CuMnP (P-62m)

The starting structure is that of MnNiAs (Amm2), with Ni replaced by Cu and As replaced by P.

Structure relaxed by PBEsol in the program VASP. Also run on that structure: r2SCAN (VASP). Relaxed separately: the machine-learned potential MACE-MPA-0.

Computing times, on virtual CPUs of a shared server
Method | k-points | One run
PBEsol (VASP) | 10×6×6 | 5.1 min on 2 CPUs
r2SCAN (VASP) | 10×6×6 | 3.6 min on 12 CPUs
MACE-MPA-0 | n/a | under 1 s on 1 CPU
One run is the wall time to compute the 9-atom cell from scratch, at fixed geometry with those k-points, plus any analysis of its bands, orbitals and charges, which differs between methods.

The density of states is a broadened average over interpolated bands, and can be 20% or more from the value at the Fermi level itself. The formation energy's elemental references include antiferromagnetic fcc Mn and orthorhombic P. The spins were started parallel, and another order may lie lower.

Property | PBEsol | MACE-MPA-0 | r2SCAN
Formation energy (eV/atom) | −0.213 | −0.182 | n/a
Spin moment per atom (μB) | 0.50 | n/a | 0.91
Volume per atom (Å³) | 11.35 | 12.56 | n/a
Bulk modulus (GPa) | n/a | 64 | n/a
Density of states at E_F (states/eV per atom) | 0.66 | n/a | 0.48

It has no band gap in PBEsol, and the states at the Fermi level are mainly Mn d.

A sample of this composition has been made, with a cell that fits Pnma (quoted by Maca et al., 2011).

At 0 K, MACE-MPA-0 finds no imaginary vibration in a supercell of 72 atoms.

{"space_group": "P-62m (No. 189)", "abc_angstrom": [5.967, 5.967, 3.314], "angles": [90, 90, 120], "sites": [["P", "2c", 0.3333, 0.6667, 0], ["P", "1b", 0, 0, 0.5], ["Mn", "3g", 0, 0.6107, 0.5], ["Cu", "3f", 0, 0.2641, 0]]}